Relaxed structures: MgMoN2

In MgMoN2, every Mg atom was replaced by Ca or Zn. Each began in the structure of MgMoN2, and the atoms and the lattice relaxed within its symmetry.

MgMoN2 (P63/mmc), relaxed in SOGGA11 (VASP):
{"group": "P6_3/mmc", "cell": {"a": 2.9, "c": 10.499}, "sites": [["Mg", "2a", 0, 0, 0], ["Mo", "2c", "1/3", "2/3", 0.25], ["N", "4f", "1/3", "2/3", 0.6297]]}

CaMoN2 (P63/mmc), relaxed in r2SCAN (our DFT code):
{"group": "P6_3/mmc", "cell": {"a": 3.019, "c": 11.372}, "sites": [["Ca", "2a", 0, 0, 0], ["Mo", "2c", "1/3", "2/3", 0.25], ["N", "4f", "1/3", "2/3", 0.6401]]}

CaMoN2 (P63/mmc), relaxed in PBEsol (our DFT code):
{"group": "P6_3/mmc", "cell": {"a": 3.0, "c": 11.294}, "sites": [["Ca", "2a", 0, 0, 0], ["Mo", "2c", "1/3", "2/3", 0.25], ["N", "4f", "1/3", "2/3", 0.6401]]}

CaMoN2 (P63/mmc), relaxed in SOGGA11 (VASP):
{"group": "P6_3/mmc", "cell": {"a": 3.012, "c": 11.37}, "sites": [["Ca", "2a", 0, 0, 0], ["Mo", "2c", "1/3", "2/3", 0.25], ["N", "4f", "1/3", "2/3", 0.6424]]}

ZnMoN2 (P63/mmc), relaxed in SOGGA11 (VASP):
{"group": "P6_3/mmc", "cell": {"a": 2.898, "c": 10.685}, "sites": [["Mo", "2c", "1/3", "2/3", 0.25], ["N", "4f", "1/3", "2/3", 0.6317], ["Zn", "2a", 0, 0, 0]]}
